SrCaHf2O6 (Pmn21)

This crystal was built from SrZrO3 (Pnma) by replacing 50% of the Sr by Ca in an ordered pattern, then replacing Zr by Hf.

How was it computed?
r2SCAN: meta-GGA DFT (VASP), gave the structure
HSE06: hybrid DFT (VASP), at the r2SCAN geometry
PBEsol: plane-wave DFT (VASP), relaxed for itself

Computing times, on virtual CPUs of a shared Intel Xeon server
Method | k-points | One run
r2SCAN (VASP) | 5×4×5 | not given
r2SCAN (GPAW) | 5×4×5 | 47 min on 8 CPUs
PBEsol (VASP) | 5×4×5 | not given
TM (VASP) | 5×4×5 | not given
HSE06 (VASP) | 3×2×3 | not given
HSE06+BSE (VASP) | 4×3×4 | not given
One run is the wall time to compute the 20-atom cell from scratch, at fixed geometry with those k-points, plus any analysis of its bands, orbitals and charges, which differs between methods. The time of a method with +BSE in its name includes its semilocal bands and screening, but not the run whose gap it borrows.

Where are the atoms?
The crystal is orthorhombic (Pmn21). Its primitive cell in POSCAR format:
SrCaHf2O6
1.0
5.7583 0 0
0 8.0466 0
0 0 5.6597
O Sr Ca Hf
12 2 2 4
Direct
0.4795 0.25 0.5971
0.5293 0.75 0.428
0.0205 0.75 0.0971
0.9707 0.25 0.928
0.204 0.5483 0.7023
0.7811 0.4585 0.2815
0.296 0.4517 0.2023
0.7189 0.5415 0.7815
0.7189 0.9585 0.7815
0.296 0.0483 0.2023
0.7811 0.0415 0.2815
0.204 0.9517 0.7023
0.0283 0.25 0.4936
0.4717 0.75 0.9936
0.9517 0.75 0.5131
0.5483 0.25 0.0131
0.0026 0.9993 0.0003
0.4974 0.0007 0.5003
0.4974 0.4993 0.5003
0.0026 0.5007 0.0003

What does the calculation predict?
Property | Method and value
Band gap (eV) | r2SCAN gives 4.98, HSE06 gives 6.04, PBEsol gives 4.39
Formation energy (eV/atom) | r2SCAN gives −3.739, PBEsol gives −3.506
Volume per atom (Å³) | r2SCAN gives 13.11, PBEsol gives 12.97
Harmonic-mean electron mass (m_e) | r2SCAN gives 0.778, PBEsol gives 0.774

In r2SCAN the gap is nearly direct; the valence edge is mainly O p; the conduction edge is mainly Hf d. Excitons were added by the Bethe-Salpeter equation (HSE06+BSE, in VASP), on r2SCAN bands moved rigidly to the gap of HSE06. In tests, such excitons' binding energies lay 10 to 90% above those of published calculations. The ions are held still. In a polar crystal their screening weakens the real binding, at times severalfold if it is well under 1 eV. The equation's k-mesh and limited bands can put its refractive index 5% off, or 10% near the absorption edge. HSE06's gap is often 1 to 3 eV too narrow in a wide-gap crystal, and about 1 eV in a thin film, which puts the excitons too low by as much, and an index up to 15% too high. In HSE06+BSE, the lowest direct exciton's binding energy is 0.65 eV, the lowest bright exciton's energy is 5.43 eV and the mean refractive index at 589 nm is 2.05. The binding energy counts from the smallest direct gap, and that exciton is dark or weak.

What is known of its stability?
At 0 K, the machine-learned potential SevenNet-0 finds no imaginary vibration in a supercell of 80 atoms.